Relaxed structures: Nb2AsP

Films of Nb2AsP with (010) faces were cut to different thicknesses. Each has the bulk's composition, and bare surfaces. Indices refer to the conventional cell of the ordered crystal (Imm2). On the tetragonal axes of the simpler crystal in which P and As aren't told apart, (010) is of the type {100}. The in-plane lattice was held at the bulk's, and all atoms relaxed.

Nb2AsP (Imm2), relaxed in PBEsol (GPAW):
{"group": "Imm2", "cell": {"a": 3.355, "b": 3.402, "c": 11.444}, "sites": [["As", "2a", 0, 0, 0.6674], ["Nb", "2a", 0, 0, 0.2541], ["Nb", "2b", 0, 0.5, 0.4953], ["P", "2b", 0, 0.5, 0.9179]]}

The (010) surface of Nb2AsP (Imm2), 3.4 Å film, relaxed in PBEsol (GPAW):
8
Lattice="3.3549 0 0 0 11.4441 0 0 0 14.7014" pbc="T T F"
As 0 7.369 4.961
Nb 1.677 8.579 6.556
Nb 0 6.213 7.147
P 0 10.281 7.129
Nb 1.677 0.49 7.555
P 1.677 4.559 7.572
Nb 0 2.857 8.146
As 1.677 1.647 9.74

The (010) surface of Nb2AsP (Imm2), 5.1 Å film, relaxed in PBEsol (GPAW):
12
Lattice="3.3549 0 0 0 11.4441 0 0 0 16.4029" pbc="T T F"
Nb 0 2.855 6.549
As 0 7.603 6.499
Nb 1.677 0.093 6.618
P 1.677 4.631 6.578
As 1.677 1.982 8.201
Nb 0 5.64 8.201
Nb 1.677 8.671 8.201
P 0 10.611 8.201
Nb 1.677 0.093 9.785
P 1.677 4.631 9.825
Nb 0 2.855 9.854
As 0 7.603 9.904

The (010) surface of Nb2AsP (Imm2), 6.8 Å film, relaxed in PBEsol (GPAW):
16
Lattice="3.3549 0 0 0 11.4441 0 0 0 18.1043" pbc="T T F"
As 0 7.549 6.278
P 1.677 4.51 6.544
Nb 0 2.732 6.722
Nb 1.677 0.226 6.771
Nb 1.677 8.713 7.95
Nb 0 5.644 8.021
P 0 10.63 8.244
As 1.677 1.992 8.503
As 0 7.714 9.601
P 1.677 4.908 9.86
Nb 1.677 11.366 10.083
Nb 0 2.991 10.155
Nb 0 5.948 11.334
Nb 1.677 8.454 11.382
P 0 10.232 11.561
As 1.677 1.826 11.826

The (010) surface of Nb2AsP (Imm2), 8.5 Å film, relaxed in PBEsol (GPAW):
20
Lattice="3.3549 0 0 0 11.4441 0 0 0 19.8057" pbc="T T F"
As 0 7.593 6.387
Nb 1.677 0.112 6.646
Nb 0 2.79 6.574
P 1.677 4.575 6.615
Nb 0 5.696 8.136
Nb 1.677 8.627 8.159
P 0 10.538 8.18
As 1.677 1.95 8.289
Nb 0 3.014 9.903
P 1.677 4.884 9.903
As 0 7.666 9.903
Nb 1.677 11.382 9.903
As 1.677 1.95 11.516
Nb 1.677 8.627 11.647
P 0 10.538 11.626
Nb 0 5.696 11.669
Nb 1.677 0.112 13.159
Nb 0 2.79 13.231
P 1.677 4.575 13.191
As 0 7.593 13.418
